Relaxed structures: Cu3Sn

Films of Cu3Sn with (0001) faces were cut to different thicknesses. Each has the bulk's composition, and bare surfaces. The in-plane lattice was held at the bulk's, and all atoms relaxed.

The (0001) surface of Cu3Sn (P63/mmc), 4.3 Å film, relaxed in PBEsol:
8
Lattice="5.492 0 0 -2.746 4.7562 0 0 0 15.1282" pbc="T T F"
Sn 0 3.171 6.332
Cu 1.337 0.772 6.57
Cu 4.155 0.772 6.57
Cu 2.746 3.212 6.57
Cu 0 1.544 8.559
Cu -1.409 3.984 8.559
Cu 1.409 3.984 8.559
Sn 2.746 1.585 8.796

The (0001) surface of Cu3Sn (P63/mmc), 6.4 Å film, relaxed in PBEsol:
12
Lattice="5.492 0 0 -2.746 4.7562 0 0 0 17.2563" pbc="T T F"
Sn 0 3.171 6.253
Cu 1.288 0.743 6.567
Cu 4.205 0.743 6.567
Cu 2.746 3.27 6.567
Cu 0 1.594 8.628
Sn 2.746 1.585 8.628
Cu -1.366 3.959 8.628
Cu 1.366 3.959 8.628
Cu 1.288 0.743 10.69
Cu 4.205 0.743 10.69
Cu 2.746 3.27 10.69
Sn 0 3.171 11.003

The (0001) surface of Cu3Sn (P63/mmc), 8.5 Å film, relaxed in PBEsol:
16
Lattice="5.492 0 0 -2.746 4.7562 0 0 0 19.3845" pbc="T T F"
Sn 0 3.171 6.334
Cu 1.274 0.736 6.552
Cu 4.218 0.736 6.552
Cu 2.746 3.285 6.552
Cu 0 1.527 8.648
Sn 2.746 1.585 8.57
Cu -1.424 3.993 8.648
Cu 1.424 3.993 8.648
Cu 1.322 0.763 10.737
Cu 4.17 0.763 10.737
Cu 2.746 3.23 10.737
Sn 0 3.171 10.815
Cu 0 1.471 12.833
Cu -1.472 4.021 12.833
Cu 1.472 4.021 12.833
Sn 2.746 1.585 13.05
